Relaxed structures: Zr5Al2C3

In Zr5Al2C3, one C atom in 9 (site 2 of 2) was replaced by B, N or P. All runs used one cell of 30 atoms, in which the atoms and the lattice relaxed.

B substituting for C (site 2 of 2) in Zr5Al2C3 (C2/m), 1 in 9, relaxed in PBEsol:
{"group": "C2/m", "cell": {"a": 5.734, "b": 9.933, "c": 17.315, "beta": 96.34}, "sites": [["Al", "4i", 0.0978, 0.5, 0.7881], ["Al", "8j", 0.0953, 0.1657, 0.7881], ["B", "2a", 0, 0, 0], ["C", "4g", 0, 0.3333, 0], ["C", "4i", 0.1396, 0, 0.4186], ["C", "8j", 0.1396, 0.3333, 0.4186], ["Zr", "2d", 0, 0.5, 0.5], ["Zr", "4h", 0, 0.1667, 0.5], ["Zr", "4i", 0.184, 0.5, 0.0741], ["Zr", "4i", 0.2165, 0, 0.6495], ["Zr", "8j", 0.195, 0.1703, 0.0741], ["Zr", "8j", 0.2165, 0.3333, 0.6495]]}

N substituting for C (site 2 of 2) in Zr5Al2C3 (C2/m), 1 in 9, relaxed in PBEsol:
{"group": "C2/m", "cell": {"a": 5.708, "b": 9.887, "c": 17.179, "beta": 96.36}, "sites": [["Al", "4i", 0.0953, 0.5, 0.79], ["Al", "8j", 0.0973, 0.1673, 0.79], ["C", "4g", 0, 0.3333, 0], ["C", "4i", 0.1392, 0, 0.4179], ["C", "8j", 0.1392, 0.3333, 0.4179], ["N", "2a", 0, 0, 0], ["Zr", "2d", 0, 0.5, 0.5], ["Zr", "4h", 0, 0.1667, 0.5], ["Zr", "4i", 0.1927, 0.5, 0.0728], ["Zr", "4i", 0.2171, 0, 0.6511], ["Zr", "8j", 0.19, 0.1658, 0.0728], ["Zr", "8j", 0.2171, 0.3333, 0.6511]]}

P substituting for C (site 2 of 2) in Zr5Al2C3 (C2/m), 1 in 9, relaxed in PBEsol:
{"group": "C2/m", "cell": {"a": 5.784, "b": 10.017, "c": 17.199, "beta": 96.43}, "sites": [["Al", "4i", 0.1041, 0.5, 0.7869], ["Al", "8j", 0.0913, 0.1622, 0.7869], ["C", "4g", 0, 0.3333, 0], ["C", "4i", 0.1395, 0, 0.4184], ["C", "8j", 0.1394, 0.3333, 0.4183], ["P", "2a", 0, 0, 0], ["Zr", "2d", 0, 0.5, 0.5], ["Zr", "4h", 0, 0.1667, 0.5], ["Zr", "4i", 0.1702, 0.5, 0.0779], ["Zr", "4i", 0.2167, 0, 0.6497], ["Zr", "8j", 0.2038, 0.1778, 0.0779], ["Zr", "8j", 0.2165, 0.3333, 0.6497]]}
